Relaxed structures: ScAl2

In ScAl2, one Sc atom in 8 was replaced by Zr or Hf. All runs used one cell of 24 atoms, in which the atoms and the lattice relaxed.

ScAl2 (Fd-3m), relaxed in r2SCAN+SOC:
{"group": "Fd-3m", "origin": 2, "cell": {"a": 7.556}, "sites": [["Al", "16c", 0, 0, 0], ["Sc", "8b", 0.125, 0.125, 0.625]]}

Zr substituting for Sc in ScAl2 (Fd-3m), 1 in 8, relaxed in r2SCAN:
{"group": "P-43m", "cell": {"a": 7.547}, "sites": [["Al", "4e", 0.3746, 0.3746, 0.3746], ["Al", "12i", 0.1242, 0.1242, 0.3737], ["Sc", "3c", 0, 0.5, 0.5], ["Sc", "4e", 0.2497, 0.2497, 0.7503], ["Zr", "1a", 0, 0, 0]]}

Zr substituting for Sc in ScAl2 (Fd-3m), 1 in 8, relaxed in PBEsol:
{"group": "P-43m", "cell": {"a": 7.516}, "sites": [["Al", "4e", 0.3746, 0.3746, 0.3746], ["Al", "12i", 0.1242, 0.1242, 0.3737], ["Sc", "3c", 0, 0.5, 0.5], ["Sc", "4e", 0.2496, 0.2496, 0.7504], ["Zr", "1a", 0, 0, 0]]}

Zr substituting for Sc in ScAl2 (Fd-3m), 1 in 8, relaxed in r2SCAN+SOC:
{"group": "P-43m", "cell": {"a": 7.547}, "sites": [["Al", "4e", 0.3746, 0.3746, 0.3746], ["Al", "12i", 0.1242, 0.1242, 0.3737], ["Sc", "3c", 0, 0.5, 0.5], ["Sc", "4e", 0.2497, 0.2497, 0.7503], ["Zr", "1a", 0, 0, 0]]}

Hf substituting for Sc in ScAl2 (Fd-3m), 1 in 8, relaxed in r2SCAN+SOC:
{"group": "P-43m", "cell": {"a": 7.537}, "sites": [["Al", "4e", 0.3745, 0.3745, 0.3745], ["Al", "12i", 0.124, 0.124, 0.3732], ["Hf", "1a", 0, 0, 0], ["Sc", "3c", 0, 0.5, 0.5], ["Sc", "4e", 0.249, 0.249, 0.751]]}
